Relaxed structures from a DFT study of interstitial O in BN (P63/mmc)

They can include metastable forms and reference structures, such as a clean host or a free molecule. Learned potentials proposed many of the starting structures, and made any amorphous part.

A periodic cell (B48N48O, charge -2), relaxed in r2SCAN+rVV10:
97
Lattice="3.7508 -6.4965 6.5286 -7.5016 0 6.5286 -5.001 -8.662 0" pbc="T T T"
B -1.115 -0.758 1.309
N -2.488 -1.444 1.558
N -6.241 -7.919 1.686
B -5.014 -7.212 1.736
B -2.516 -7.213 1.698
N -5.001 -5.755 1.72
N -2.501 -5.763 1.67
B -3.753 -5.037 1.693
B -1.251 -5.028 1.672
N -3.752 -3.598 1.669
N -1.242 -3.594 1.74
B -2.495 -2.858 1.657
N -3.752 -7.936 1.8
B -3.762 -9.396 1.907
B 0.015 -2.86 1.886
N 0.027 -1.459 2.112
N 0.001 -7.212 4.694
N 1.256 -5.048 4.721
B -1.235 -7.934 4.831
B 0.009 -5.771 4.761
B -3.739 -12.276 4.856
N -4.988 -11.55 4.945
N -2.488 -11.548 4.872
B -7.494 -10.094 4.926
B -4.988 -10.102 4.927
B -2.484 -10.105 4.907
N -8.743 -9.375 4.907
N -1.236 -9.379 4.861
B -8.74 -7.934 4.884
B -6.241 -7.937 4.931
B -3.74 -7.934 4.939
N -7.487 -7.21 4.918
N -4.99 -7.21 4.942
N -2.488 -7.212 4.907
B -7.49 -5.763 4.917
B -4.997 -5.762 4.942
B -2.494 -5.767 4.906
N -6.244 -5.037 4.949
N -3.743 -5.04 4.941
N -1.243 -5.048 4.876
B -1.241 -3.603 4.918
N -2.491 -2.879 4.94
B -5.024 -1.417 4.938
N -6.238 -9.38 4.96
N -3.733 -9.378 4.959
B -6.275 -3.573 4.996
B -3.754 -3.59 4.952
N -5 -2.872 4.988
O 3.116 -7.36 6.496
N -6.248 -12.26 8.131
B -7.498 -11.539 8.145
B -4.995 -11.537 8.149
N -7.501 -10.094 8.14
N -5.003 -10.091 8.128
B -6.252 -9.367 8.11
B -3.749 -9.367 8.13
N -6.256 -7.926 8.076
N -3.746 -7.928 8.079
N -1.243 -7.927 8.124
B -7.506 -7.206 8.126
B -4.997 -7.207 8.121
B -2.493 -7.209 8.112
B 0.037 -7.221 8.101
N -4.999 -5.761 8.089
N -2.495 -5.762 8.099
N 0.01 -5.765 8.099
B -3.747 -5.044 8.119
B -1.235 -5.049 8.113
B -3.722 -13.719 8.163
N -3.749 -12.256 8.185
B -2.5 -11.535 8.2
N -2.5 -10.089 8.16
B -8.755 -9.373 8.204
B -1.246 -9.367 8.161
N -8.757 -7.928 8.174
N -7.503 -5.763 8.158
B -6.248 -5.04 8.174
N -3.746 -3.599 8.159
N -9.99 -10.098 8.324
N -6.24 -3.608 8.302
B -4.998 -2.878 8.265
N -5.015 -7.21 10.841
B -6.225 -7.916 11.106
B -5.001 -5.8 11.113
N -8.746 -13.715 11.244
B -8.741 -12.283 11.348
N -6.24 -9.369 11.29
B -7.491 -14.444 11.35
N -6.235 -13.704 11.362
B -6.235 -12.265 11.375
N -7.49 -11.546 11.382
N -4.989 -11.542 11.408
B -7.478 -10.096 11.361
B -4.98 -10.084 11.421
N -2.497 -7.196 11.446
N -3.763 -9.365 11.564
B -3.885 -7.824 11.755

A periodic cell (B48N48O), relaxed in r2SCAN+rVV10 with forces of up to 0.24 eV/Å left:
97
Lattice="3.7508 -6.4965 6.5286 -7.5016 0 6.5286 -5.001 -8.662 0" pbc="T T T"
B -3.752 -9.391 1.6
N -6.255 -7.947 1.608
N -3.754 -7.948 1.589
B -5.002 -7.227 1.591
B -2.502 -7.227 1.609
N -5.005 -5.782 1.61
N -2.503 -5.782 1.6
B -3.752 -5.06 1.602
B -1.251 -5.061 1.618
N -3.754 -3.617 1.612
N -1.253 -3.617 1.601
B -2.503 -2.895 1.601
B -0.002 -2.896 1.609
N -2.504 -1.451 1.603
N -0.003 -1.451 1.594
B -1.253 -0.731 1.596
B -6.313 -7.972 4.727
N -5.046 -7.197 4.717
B -5.01 -5.714 4.724
N -5.001 -11.56 4.824
N -2.495 -11.567 4.848
B -7.506 -10.117 4.837
B -4.987 -10.118 4.794
B -2.497 -10.123 4.812
N -6.256 -9.395 4.777
N -3.74 -9.42 4.785
N -1.244 -9.396 4.84
B -1.24 -7.948 4.816
N -7.522 -7.225 4.773
N -2.47 -7.223 4.78
B -7.512 -5.775 4.806
B -2.49 -5.793 4.794
N -3.749 -5.053 4.778
N -1.248 -5.059 4.827
N -6.262 -5.04 4.77
B -3.75 -3.609 4.836
B -1.248 -3.619 4.832
N -2.5 -2.895 4.848
B -3.749 -12.281 4.857
N -8.754 -9.39 4.875
B -8.772 -7.95 4.856
N 0.01 -7.224 4.859
B 0.002 -5.783 4.863
N 1.25 -5.06 4.899
B -6.259 -3.597 4.856
N -5.003 -2.891 4.871
B -5.004 -1.448 4.903
B -3.716 -7.966 4.999
O -4.534 -7.482 6.129
B -3.756 -13.721 8.138
N -10.005 -10.113 8.136
N -6.255 -12.279 8.165
N -3.755 -12.278 8.151
B -7.505 -11.556 8.172
B -5.006 -11.553 8.173
B -2.505 -11.555 8.157
N -7.504 -10.113 8.176
N -5.004 -10.112 8.23
N -2.504 -10.113 8.207
B -8.754 -9.391 8.16
B -6.255 -9.387 8.241
B -1.253 -9.391 8.188
N -8.754 -7.948 8.162
N -1.253 -7.948 8.215
B -7.503 -7.228 8.225
B -0.004 -7.226 8.162
N -7.504 -5.782 8.191
N -2.505 -5.782 8.245
N -0.005 -5.782 8.157
B -6.252 -5.061 8.23
B -1.256 -5.061 8.182
N -6.254 -3.616 8.168
N -3.754 -3.617 8.185
B -5.003 -2.895 8.166
B -3.753 -9.39 8.283
N -6.259 -7.948 8.304
B -5.003 -7.226 8.31
B -2.503 -7.226 8.293
N -5.006 -5.777 8.315
B -3.757 -5.061 8.253
N -3.747 -7.952 8.394
N -6.259 -13.721 11.436
B -8.751 -12.283 11.425
B -6.257 -12.277 11.431
N -7.501 -11.557 11.431
N -5.001 -11.556 11.415
B -7.501 -10.111 11.415
B -5.003 -10.11 11.44
N -6.248 -9.39 11.444
N -3.755 -9.384 11.447
B -6.248 -7.946 11.435
B -7.507 -14.444 11.461
N -8.753 -13.724 11.464
B -3.753 -7.941 11.465
N -5 -7.223 11.474
N -2.501 -7.224 11.464
B -5.004 -5.781 11.456

A periodic cell (B48N48O, charge -1, net moment 1 μB), relaxed in r2SCAN+rVV10 with forces of up to 0.19 eV/Å left:
97
Lattice="3.7508 -6.4965 6.5286 -7.5016 0 6.5286 -5.001 -8.662 0" pbc="T T T"
B -1.177 -0.743 1.364
N -6.245 -7.92 1.63
N -2.498 -1.437 1.584
N -3.748 -7.93 1.746
B -5.011 -7.209 1.693
B -2.505 -7.206 1.682
N -4.999 -5.758 1.69
N -2.5 -5.761 1.659
B -3.752 -5.036 1.679
B -1.25 -5.034 1.663
N -3.75 -3.596 1.668
N -1.244 -3.595 1.71
B -2.499 -2.86 1.656
B -3.739 -9.375 1.848
B 0.012 -2.882 1.828
N 0.03 -1.449 1.992
N -0.003 -7.207 4.737
N 1.252 -5.035 4.749
B -1.245 -7.931 4.84
B 0.004 -5.763 4.779
B -3.744 -12.26 4.852
N -4.993 -11.539 4.913
N -2.491 -11.541 4.875
B -7.495 -10.094 4.914
B -4.994 -10.095 4.919
B -2.489 -10.098 4.899
N -8.743 -9.373 4.895
N -6.242 -9.374 4.937
N -3.739 -9.375 4.928
N -1.24 -9.374 4.868
B -8.743 -7.932 4.879
B -6.243 -7.932 4.918
B -3.744 -7.931 4.921
N -7.491 -7.21 4.903
N -4.992 -7.208 4.927
N -2.494 -7.208 4.896
B -7.492 -5.765 4.896
B -4.996 -5.763 4.923
B -2.495 -5.764 4.897
N -6.243 -5.043 4.918
N -3.743 -5.042 4.926
N -1.244 -5.042 4.869
B -6.26 -3.588 4.944
B -3.751 -3.594 4.934
B -1.245 -3.598 4.903
N -2.493 -2.877 4.925
B -5.009 -1.424 4.918
N -4.996 -2.875 4.955
O 3.146 -7.504 6.518
B -3.732 -13.71 8.148
N -6.248 -12.259 8.137
B -4.995 -11.537 8.149
N -4.999 -10.092 8.137
B -6.247 -9.37 8.133
B -3.747 -9.369 8.143
N -6.252 -7.927 8.122
N -3.747 -7.927 8.115
N -1.246 -7.927 8.147
B -7.502 -7.204 8.148
B -4.996 -7.208 8.131
B -2.494 -7.207 8.135
B 0.02 -7.214 8.124
N -4.997 -5.763 8.132
N -2.496 -5.762 8.123
N 0.006 -5.763 8.11
B -3.745 -5.042 8.144
B -1.239 -5.045 8.125
N -3.748 -12.256 8.17
B -7.496 -11.537 8.156
B -2.498 -11.535 8.186
N -7.497 -10.093 8.156
N -2.499 -10.09 8.164
B -8.746 -9.371 8.208
B -1.247 -9.368 8.17
N -8.752 -7.928 8.181
N -7.5 -5.761 8.166
B -6.246 -5.043 8.187
N -3.746 -3.597 8.175
N -9.989 -10.094 8.305
N -6.241 -3.606 8.286
B -4.994 -2.877 8.261
N -5.02 -7.196 11.039
B -6.253 -7.928 11.2
B -5.001 -5.76 11.199
N -8.746 -13.707 11.31
N -6.243 -9.371 11.328
B -7.49 -14.441 11.369
N -6.24 -13.705 11.373
B -8.741 -12.269 11.374
B -6.238 -12.264 11.381
N -7.491 -11.541 11.395
N -4.991 -11.541 11.395
B -7.487 -10.095 11.378
B -4.98 -10.091 11.401
N -2.489 -7.202 11.438
N -3.748 -9.378 11.484
B -3.812 -7.885 11.693

A periodic cell (B48N48O, charge -2), relaxed in r2SCAN+rVV10 with forces of up to 0.26 eV/Å left:
97
Lattice="3.7508 -6.4965 6.5286 -7.5016 0 6.5286 -5.001 -8.662 0" pbc="T T T"
N -3.755 -7.951 1.639
B -2.508 -7.228 1.639
N -5.004 -5.787 1.648
B -3.772 -9.402 1.737
N -6.253 -7.954 1.665
B -5.007 -7.23 1.65
N -2.51 -5.787 1.653
B -3.758 -5.064 1.653
N -3.764 -3.621 1.653
N -2.509 -1.455 1.744
B -1.26 -5.049 1.762
B -2.498 -2.909 1.757
B -1.243 -0.738 1.752
N -1.277 -3.631 1.874
N -0.007 -1.443 1.867
B -0.011 -2.91 2.339
N -0.003 -2.872 3.98
B -5.004 -10.112 4.503
N -6.249 -9.393 4.73
N -3.759 -9.394 4.729
B -6.247 -7.954 4.831
B -3.75 -7.951 4.827
N -4.999 -7.223 4.845
B -7.496 -10.12 4.87
B -2.516 -10.126 4.864
N -8.753 -9.392 4.913
N -1.259 -9.403 4.897
B -8.758 -7.951 4.91
B -1.255 -7.96 4.886
N -7.502 -7.233 4.902
N -2.498 -7.227 4.882
N -0.004 -7.249 4.896
B -7.503 -5.789 4.922
B -4.989 -5.777 4.909
B -2.476 -5.767 4.901
B -0.005 -5.796 4.886
N -6.249 -5.064 4.934
N -3.739 -5.055 4.937
N -1.235 -5.06 4.883
N 1.225 -5.064 4.886
B -1.099 -3.551 4.949
B -5.001 -1.455 4.948
B -3.916 -12.216 4.952
N -2.555 -11.55 4.978
B -6.243 -3.619 4.955
B -3.707 -3.607 4.971
N -4.986 -2.898 4.96
N -2.459 -2.883 4.982
O -5.013 -11.841 6.077
B -5.008 -11.62 7.633
N -5.013 -10.121 7.929
B -3.78 -9.411 8.046
B -3.751 -13.719 8.15
N -6.278 -12.296 8.103
N -3.739 -12.296 8.106
B -7.503 -11.576 8.14
B -2.518 -11.572 8.122
N -7.513 -10.121 8.101
N -2.512 -10.12 8.087
B -6.248 -9.411 8.051
B -1.265 -9.399 8.146
N -6.26 -7.956 8.139
N -3.763 -7.958 8.133
B -8.762 -9.403 8.174
N -8.759 -7.953 8.17
N -1.261 -7.953 8.173
B -7.507 -7.226 8.193
B -5.011 -7.231 8.15
B -2.515 -7.234 8.175
B -0.003 -7.227 8.196
N -5.012 -5.791 8.194
N -2.516 -5.794 8.21
N -0.009 -5.786 8.155
B -3.764 -5.065 8.209
B -1.266 -5.057 8.157
N -3.764 -3.624 8.214
N -10.012 -10.121 8.26
N -7.51 -5.788 8.276
B -6.257 -5.048 8.294
B -5.025 -2.915 8.291
N -6.252 -3.63 8.401
B -7.522 -14.446 11.473
N -8.772 -13.724 11.481
N -6.263 -13.729 11.461
B -8.809 -12.275 11.492
B -6.271 -12.285 11.46
N -7.529 -11.568 11.473
N -5.009 -11.57 11.472
B -7.513 -10.126 11.459
B -5.001 -10.128 11.472
N -6.254 -9.41 11.464
N -3.75 -9.399 11.473
B -6.258 -7.964 11.451
B -3.762 -7.952 11.479
N -5.014 -7.232 11.46
N -2.507 -7.231 11.48
B -5.036 -5.772 11.452

A periodic cell (B100N100O, charge -2), relaxed in r2SCAN+rVV10 with forces of up to 0.11 eV/Å left:
201
Lattice="12.5026 0 0 6.2513 10.8276 0 0 0 13.0573" pbc="T T T"
N 6.249 0.723 1.637
N 8.751 0.722 1.637
B 7.5 1.443 1.638
N 2.497 2.889 1.597
N 4.998 2.888 1.623
N 7.5 2.889 1.635
N 10.001 2.887 1.628
N 12.501 2.889 1.602
B 3.745 3.607 1.606
B 6.247 3.611 1.632
B 8.752 3.612 1.633
B 11.254 3.608 1.61
B 13.75 3.607 1.599
N 3.747 5.053 1.6
N 6.249 5.054 1.633
N 8.75 5.055 1.634
N 11.252 5.053 1.604
N 13.75 5.054 1.596
B 4.998 5.779 1.623
B 10.001 5.78 1.626
B 12.501 5.776 1.609
B 15 5.775 1.606
N 4.996 7.217 1.631
N 10.005 7.218 1.635
N 12.504 7.218 1.616
N 15 7.217 1.612
B 11.25 7.941 1.635
B 13.752 7.941 1.62
B 16.253 7.941 1.63
N 11.254 9.383 1.636
N 13.752 9.384 1.621
N 16.251 9.382 1.632
B 12.498 10.104 1.632
B 15.006 10.104 1.631
N 3.747 0.72 1.708
N 11.253 0.72 1.713
B 2.483 1.436 1.709
B 4.99 1.439 1.655
B 10.01 1.439 1.658
B 12.517 1.435 1.713
B 7.499 5.786 1.667
N 7.5 7.22 1.731
B 6.247 7.956 1.746
B 8.754 7.957 1.748
B 9.986 10.092 1.736
B 17.518 10.092 1.736
N 1.249 0.735 1.837
N 6.235 9.373 1.855
N 8.766 9.374 1.852
B 7.501 10.095 2.317
N 7.504 10.131 3.96
B 1.253 0.723 4.486
N 2.496 1.444 4.711
N 12.513 1.445 4.712
B 3.742 0.716 4.848
B 2.499 2.883 4.807
B 12.509 2.883 4.809
N 13.755 3.615 4.816
B 6.248 0.72 4.915
B 8.761 0.719 4.918
B 11.267 0.715 4.851
N 4.999 1.444 4.884
N 7.505 1.439 4.915
N 10.011 1.442 4.89
B 5.001 2.884 4.877
B 7.505 2.882 4.898
B 10.008 2.883 4.883
N 3.751 3.61 4.87
N 6.253 3.603 4.89
N 8.757 3.603 4.893
N 11.257 3.611 4.876
B 6.256 5.05 4.885
B 8.754 5.05 4.888
B 3.761 5.059 4.885
B 11.248 5.059 4.89
B 13.756 5.06 4.867
N 5.011 5.78 4.888
N 7.505 5.761 4.88
N 9.998 5.781 4.894
N 12.502 5.782 4.891
N 15.009 5.781 4.888
B 5.035 7.242 4.892
B 7.505 7.215 4.864
B 9.976 7.243 4.895
B 12.495 7.232 4.914
B 15.018 7.23 4.913
N 6.274 7.949 4.862
N 8.736 7.949 4.862
N 11.243 7.95 4.928
N 13.757 7.946 4.921
N 16.27 7.948 4.927
B 11.211 9.398 4.948
B 13.756 9.391 4.928
B 16.301 9.396 4.949
B 6.408 9.456 4.933
B 8.602 9.456 4.931
N 12.492 10.107 4.93
N 15.02 10.106 4.932
N 9.962 10.12 4.964
N 17.55 10.119 4.966
O 7.504 9.817 6.066
B 7.5 10.047 7.607
N 1.248 0.72 7.913
B 2.479 1.428 8.027
B 12.519 1.427 8.029
N 3.747 0.719 8.079
N 11.252 0.719 8.084
B 4.989 1.439 8.124
B 10.009 1.438 8.129
N 2.496 2.884 8.11
N 4.997 2.887 8.139
N 10.002 2.887 8.141
N 12.503 2.885 8.111
B 3.742 3.604 8.137
B 6.246 3.611 8.149
B 8.752 3.61 8.15
B 11.256 3.604 8.138
B 13.751 3.605 8.117
N 7.499 7.219 8.136
B 6.242 7.951 8.145
B 8.756 7.951 8.143
N 6.231 9.371 8.093
N 8.767 9.371 8.094
B 9.988 10.093 8.118
B 17.513 10.093 8.124
N 6.248 0.723 8.16
N 8.75 0.723 8.165
B 7.499 1.443 8.157
N 7.499 2.889 8.152
N 11.253 5.05 8.165
N 3.745 5.05 8.165
N 6.248 5.053 8.162
N 8.75 5.053 8.161
N 13.751 5.053 8.151
B 4.995 5.775 8.176
B 7.499 5.784 8.151
B 10.003 5.774 8.173
B 12.501 5.774 8.163
B 14.999 5.774 8.165
N 4.992 7.213 8.204
N 10.006 7.212 8.198
N 12.503 7.216 8.183
N 14.998 7.217 8.186
B 11.25 7.94 8.188
B 13.75 7.94 8.182
B 16.25 7.94 8.195
N 11.255 9.381 8.191
N 13.75 9.384 8.187
N 16.246 9.382 8.2
B 12.498 10.104 8.176
B 15.003 10.104 8.181
B 1.249 0.713 11.433
B 3.748 0.715 11.433
B 6.25 0.717 11.432
B 8.752 0.717 11.433
B 11.253 0.715 11.434
N 2.499 1.438 11.427
N 5 1.438 11.429
N 7.5 1.439 11.431
N 10.001 1.438 11.431
N 12.502 1.438 11.428
B 2.499 2.879 11.42
B 5 2.881 11.425
B 7.501 2.882 11.429
B 10.001 2.881 11.426
B 12.502 2.879 11.421
N 3.75 3.604 11.421
N 6.25 3.604 11.428
N 8.751 3.604 11.428
N 11.251 3.604 11.421
N 13.752 3.604 11.416
B 3.751 5.047 11.425
B 6.251 5.048 11.433
B 8.75 5.048 11.433
B 11.25 5.047 11.425
B 13.752 5.047 11.42
N 5 5.769 11.433
N 7.501 5.769 11.439
N 10.001 5.769 11.433
N 12.501 5.769 11.424
N 15.002 5.769 11.424
B 5.003 7.215 11.44
B 7.501 7.216 11.446
B 9.999 7.215 11.44
B 12.501 7.214 11.431
B 15.003 7.214 11.431
N 6.251 7.935 11.447
N 8.751 7.935 11.447
N 11.251 7.935 11.438
N 13.752 7.935 11.432
N 16.253 7.935 11.439
B 6.254 9.38 11.445
B 8.748 9.381 11.444
B 11.249 9.38 11.439
B 13.752 9.38 11.435
B 16.255 9.38 11.44
N 7.501 10.101 11.445
N 10.001 10.101 11.442
N 12.502 10.101 11.435
N 15.002 10.101 11.437
N 17.503 10.101 11.443

A periodic cell (B100N100O), relaxed in r2SCAN+rVV10 with forces of up to 0.12 eV/Å left:
201
Lattice="12.5026 0 0 6.2513 10.8276 0 0 0 13.0573" pbc="T T T"
N 1.251 0.722 1.605
N 3.751 0.722 1.613
N 6.252 0.722 1.617
N 8.752 0.723 1.61
N 11.253 0.722 1.615
B 2.501 1.443 1.615
B 5 1.443 1.616
B 7.5 1.444 1.613
B 10.001 1.444 1.604
B 12.506 1.442 1.599
N 2.501 2.888 1.611
N 5.001 2.887 1.617
N 7.502 2.888 1.617
N 10.002 2.888 1.606
N 12.503 2.887 1.615
B 3.751 3.609 1.615
B 6.25 3.61 1.618
B 8.75 3.611 1.611
B 11.252 3.61 1.604
B 13.756 3.611 1.61
N 3.751 5.053 1.618
N 6.252 5.053 1.621
N 8.752 5.054 1.616
N 11.252 5.053 1.61
N 13.753 5.054 1.612
B 5.001 5.775 1.619
B 7.501 5.776 1.618
B 10.002 5.776 1.613
B 12.503 5.776 1.611
B 15.004 5.775 1.615
N 5.001 7.219 1.617
N 7.502 7.219 1.617
N 10.002 7.219 1.616
N 12.503 7.218 1.618
N 15.003 7.219 1.618
B 6.252 7.94 1.615
B 8.752 7.942 1.616
B 11.252 7.941 1.617
B 13.753 7.941 1.618
B 16.253 7.94 1.615
N 6.251 9.384 1.611
N 8.752 9.384 1.614
N 11.253 9.384 1.617
N 13.753 9.384 1.618
N 16.253 9.384 1.612
B 7.503 10.106 1.616
B 10.002 10.106 1.616
B 12.502 10.106 1.617
B 15.003 10.106 1.612
B 17.504 10.103 1.61
B 11.192 0.697 4.729
N 12.457 1.471 4.696
B 12.496 2.955 4.728
B 3.763 0.725 4.82
B 8.735 0.717 4.837
N 2.531 1.446 4.787
N 5.012 1.448 4.847
N 9.983 1.445 4.77
B 2.514 2.876 4.809
B 9.995 2.894 4.795
N 3.754 3.611 4.844
N 11.244 3.627 4.77
N 13.756 3.614 4.787
B 11.25 5.073 4.836
B 13.758 5.059 4.843
N 6.252 7.939 4.845
N 8.755 7.93 4.848
B 6.269 9.381 4.812
B 8.756 9.374 4.823
B 16.253 9.379 4.844
N 7.515 10.081 4.791
N 10.007 10.104 4.847
N 17.503 10.104 4.79
B 6.25 0.722 4.871
N 7.5 1.443 4.872
B 5.005 2.89 4.859
B 7.5 2.887 4.873
N 6.257 3.612 4.881
N 8.754 3.609 4.859
B 3.754 5.052 4.868
B 6.251 5.055 4.883
B 8.753 5.057 4.872
N 5.001 5.777 4.88
N 7.503 5.771 4.881
N 10.003 5.779 4.869
N 12.505 5.779 4.858
N 15.005 5.776 4.873
B 5.004 7.219 4.868
B 7.503 7.216 4.86
B 10.004 7.221 4.87
B 12.504 7.224 4.881
B 15.006 7.218 4.883
N 11.255 7.941 4.879
N 13.756 7.94 4.886
N 16.254 7.94 4.873
B 11.252 9.386 4.873
B 13.751 9.383 4.881
N 12.505 10.106 4.879
N 15.003 10.104 4.859
B 1.287 0.702 5.005
O 12.951 1.187 6.122
N 3.75 0.721 8.229
N 6.25 0.722 8.164
N 8.752 0.722 8.191
B 4.999 1.443 8.186
B 7.501 1.443 8.17
B 10.004 1.442 8.249
N 5 2.887 8.178
N 7.502 2.887 8.164
N 10.002 2.887 8.216
B 3.748 3.607 8.197
B 6.25 3.609 8.164
B 8.753 3.609 8.177
N 3.75 5.052 8.172
N 6.251 5.053 8.16
N 8.752 5.053 8.163
N 11.252 5.053 8.192
N 13.752 5.052 8.201
B 5 5.775 8.163
B 7.501 5.776 8.162
B 10.003 5.775 8.169
B 12.503 5.774 8.187
B 15.002 5.774 8.176
N 5.001 7.219 8.169
N 7.502 7.22 8.174
N 10.002 7.219 8.162
N 12.503 7.218 8.164
N 15.003 7.218 8.163
B 6.251 7.944 8.193
B 8.752 7.942 8.183
B 11.252 7.941 8.165
B 13.753 7.94 8.164
B 16.253 7.942 8.174
N 6.252 9.386 8.25
N 8.751 9.385 8.227
N 11.252 9.384 8.172
N 13.753 9.384 8.164
N 16.254 9.385 8.197
B 10.001 10.106 8.212
B 12.502 10.105 8.166
B 15.004 10.105 8.185
N 11.248 0.722 8.332
B 2.499 1.442 8.305
B 12.503 1.443 8.342
N 2.499 2.887 8.255
N 12.501 2.892 8.336
B 11.255 3.608 8.251
B 13.749 3.607 8.267
B 7.502 10.108 8.303
B 17.504 10.11 8.262
N 1.257 0.718 8.418
B 6.251 0.722 11.435
B 8.752 0.722 11.441
N 5.001 1.444 11.442
N 7.501 1.444 11.435
B 5.001 2.888 11.439
B 7.501 2.888 11.434
B 10.002 2.888 11.449
N 3.751 3.61 11.445
N 6.251 3.609 11.434
N 8.752 3.609 11.438
B 3.751 5.053 11.437
B 6.251 5.053 11.432
B 8.752 5.053 11.434
B 11.252 5.053 11.442
B 13.753 5.053 11.444
N 5.001 5.775 11.433
N 7.501 5.775 11.433
N 10.002 5.775 11.435
N 12.503 5.775 11.439
N 15.003 5.775 11.437
B 5.001 7.218 11.437
B 7.502 7.219 11.438
B 10.002 7.219 11.434
B 12.503 7.219 11.432
B 15.003 7.218 11.433
N 6.251 7.94 11.444
N 8.752 7.94 11.441
N 11.252 7.94 11.433
N 13.753 7.94 11.431
N 16.253 7.94 11.437
B 11.252 9.384 11.436
B 13.753 9.384 11.432
B 16.254 9.384 11.443
N 10.002 10.106 11.447
N 12.503 10.106 11.433
N 15.003 10.106 11.438
B 1.251 0.722 11.466
B 3.751 0.722 11.452
B 11.253 0.722 11.461
N 2.501 1.444 11.466
N 10.002 1.444 11.456
N 12.502 1.444 11.477
B 2.501 2.887 11.457
B 12.503 2.887 11.461
N 11.252 3.61 11.456
N 13.753 3.61 11.46
B 6.252 9.384 11.456
B 8.752 9.384 11.451
N 7.501 10.105 11.466
N 17.504 10.105 11.459
